Relaxed structures: CaP2O4H4

One point defect at a time was put into CaP2O4H4: O vacancy (2-fold site); P vacancy; Xe interstitial. The perfect cell has 44 atoms. Its lattice was held, and the atoms relaxed.

A neutral O vacancy (2-fold site) in CaP2O4H4 (C2/c), 44-atom cell, relaxed in r2SCAN+D3(BJ):
43
Lattice="-7.4253 2.8372 0.0242 1.3464 5.6745 -6.3653 1.3464 -5.6745 -6.3653" pbc="T T T"
O -3.723 2.142 -12.004
H -1.569 1.155 -11.794
P -2.87 1.118 -11.257
Ca 2.321 0.996 -11.157
O 0.992 -0.704 -10.248
H -2.707 1.617 -9.952
H -0.695 1.313 -9.067
O -4.356 3.641 -8.922
H -2.212 -0.998 -8.644
H -2.257 4.681 -8.515
P -3.52 -1.042 -8.126
O -4.093 0.343 -8.088
Ca -5.728 1.902 -7.951
P -3.583 4.609 -8.034
O -0.012 -2.428 -7.901
O -0.024 3.261 -7.884
O -4.126 5.996 -7.872
P -0.47 1.831 -7.777
H -1.742 1.782 -7.17
O 0.444 0.846 -7.065
H -3.334 -1.511 -6.808
H -3.451 3.993 -6.774
H -1.249 -1.193 -5.932
H -1.347 4.359 -5.926
O -5.194 1.948 -5.69
H -3.187 0.67 -5.364
P -4.559 0.703 -4.951
Ca -6.313 3.776 -4.766
O -4.691 5.371 -4.83
O -0.642 -3.116 -4.673
O -0.538 2.509 -4.668
P -1.135 -1.698 -4.624
P -1.135 3.883 -4.617
H -2.465 -1.692 -4.146
H -2.431 3.817 -4.073
O -0.326 -0.694 -3.822
H -4.219 1.2 -3.656
H -2.009 1.311 -2.764
O -5.652 3.556 -2.494
Ca -7.078 1.912 -1.551
P -1.836 1.826 -1.465
H -3.134 1.797 -0.917
O -0.972 0.832 -0.694

A neutral O vacancy (2-fold site) in CaP2O4H4 (C2/c), 44-atom cell, relaxed in rVV10:
43
Lattice="-7.3793 2.8612 -0.0093 1.3091 5.7225 -6.4401 1.3091 -5.7225 -6.4401" pbc="T T T"
O -3.744 2.167 -12.191
H -1.563 1.177 -12.002
P -2.869 1.126 -11.448
Ca 2.239 0.995 -11.285
O 0.907 -0.704 -10.352
H -2.704 1.618 -10.127
H -0.793 1.346 -9.129
O -4.354 3.662 -9.079
H -2.189 -0.999 -8.815
H -2.233 4.717 -8.687
P -3.501 -1.041 -8.278
O -4.079 0.364 -8.247
P -3.565 4.654 -8.192
Ca -5.732 1.922 -8.077
O -0.083 -2.433 -7.958
O -4.108 6.064 -8.047
O -0.096 3.307 -7.931
P -0.545 1.856 -7.827
H -1.813 1.802 -7.187
O 0.394 0.85 -7.131
H -3.304 -1.503 -6.945
H -3.434 4.049 -6.914
H -1.267 -1.222 -5.991
H -1.406 4.367 -5.967
O -5.159 1.973 -5.805
H -3.148 0.649 -5.513
P -4.524 0.695 -5.069
O -4.644 5.403 -4.958
Ca -6.282 3.804 -4.855
O -0.701 -3.159 -4.685
P -1.175 -1.712 -4.663
O -0.568 2.514 -4.683
P -1.185 3.9 -4.644
H -2.52 -1.681 -4.189
H -2.486 3.826 -4.084
O -0.35 -0.696 -3.854
H -4.148 1.196 -3.77
H -2.014 1.336 -2.786
O -5.61 3.584 -2.566
Ca -7.044 1.93 -1.603
P -1.861 1.843 -1.469
H -3.173 1.799 -0.925
O -0.984 0.836 -0.687

A neutral P vacancy in CaP2O4H4 (C2/c), 44-atom cell, spin-polarized, relaxed in r2SCAN+D3(BJ):
43
Lattice="-7.4253 2.8372 0.0242 1.3464 5.6745 -6.3653 1.3464 -5.6745 -6.3653" pbc="T T T"
O -3.667 2.075 -12.046
H -1.512 1.078 -11.877
P -2.799 1.063 -11.309
Ca -4.995 3.792 -11.06
O 0.985 -0.714 -10.237
H -2.594 1.574 -10.013
H -0.623 1.305 -9.067
O -4.268 3.581 -8.865
H -3.341 3.363 -8.73
H -2.18 -1.026 -8.638
H -4.166 5.073 -8.395
O -4.03 6.061 -8.176
P -3.481 -1.032 -8.1
O -4.001 0.376 -8.053
Ca -5.637 1.958 -7.954
O 0.1 -2.413 -7.829
P -0.437 1.81 -7.766
O 0.057 3.225 -7.847
H -1.734 1.802 -7.216
H -1.729 -3.747 -7.123
O 0.416 0.795 -7.02
H -3.298 -1.517 -6.792
H -1.295 -1.275 -5.878
H -1.495 4.372 -5.867
O -4.965 2.105 -5.647
H -2.802 1.121 -5.371
O -4.607 -0.388 -4.973
P -4.152 1.044 -4.92
O -4.634 5.324 -4.85
O -0.582 2.516 -4.684
Ca -6.329 3.836 -4.742
O -0.543 -3.139 -4.608
P -1.099 -1.746 -4.566
P -1.182 3.89 -4.579
H -2.398 -1.772 -4.021
H -2.438 3.798 -3.952
O -0.29 -0.683 -3.834
H -2.082 1.375 -2.652
H -4.728 0.687 -2.462
O -5.653 3.596 -2.474
Ca 0.328 -0.881 -1.569
P -1.804 1.875 -1.361
O -0.974 0.823 -0.64

A neutral P vacancy in CaP2O4H4 (C2/c), 44-atom cell, spin-polarized, relaxed in rVV10:
43
Lattice="-7.3793 2.8612 -0.0093 1.3091 5.7225 -6.4401 1.3091 -5.7225 -6.4401" pbc="T T T"
O -3.678 2.095 -12.235
H -1.514 1.055 -12.11
P -2.799 1.052 -11.512
Ca -5 3.824 -11.221
O 0.925 -0.708 -10.343
H -2.569 1.554 -10.203
H -0.711 1.341 -9.144
O -4.254 3.604 -9.009
H -3.318 3.372 -8.888
H -2.165 -1.032 -8.812
H -4.146 5.119 -8.529
P -3.47 -1.029 -8.257
O -4.008 6.121 -8.326
O -3.99 0.4 -8.22
Ca -5.643 1.98 -8.079
O 0.025 -2.412 -7.895
O -0.007 3.273 -7.905
P -0.509 1.839 -7.83
H -1.809 1.833 -7.256
O 0.359 0.8 -7.093
H -3.284 -1.506 -6.934
H -1.374 -1.32 -5.908
H -1.496 4.417 -5.935
O -4.966 2.119 -5.751
H -2.77 1.163 -5.471
O -4.547 -0.403 -5.073
P -4.125 1.062 -5.003
O -4.614 5.346 -4.983
Ca -6.327 3.863 -4.832
O -0.63 2.532 -4.713
O -0.585 -3.188 -4.619
P -1.154 -1.779 -4.583
P -1.216 3.935 -4.628
H -2.452 -1.809 -4.007
H -2.492 3.861 -4.013
O -0.332 -0.689 -3.864
H -2.069 1.39 -2.678
H -4.678 0.694 -2.566
O -5.624 3.628 -2.553
Ca -7.055 1.974 -1.596
P -1.816 1.891 -1.368
H -3.104 1.915 -0.768
O -0.962 0.836 -0.635
